Relaxed structures: CuAlS2

In CuAlS2, every S atom was replaced by O, Se or Te. Each began in the structure of CuAlS2, and the atoms and the lattice relaxed within its symmetry.

CuAlSe2 (I-42d), held on the lattice of CuAlS2, relaxed in PBE (GPAW):
{"group": "I-42d", "cell": {"a": 5.346, "c": 10.566}, "sites": [["Al", "4b", 0, 0, 0.5], ["Cu", "4a", 0, 0, 0], ["Se", "8d", 0.2478, 0.75, 0.125]]}
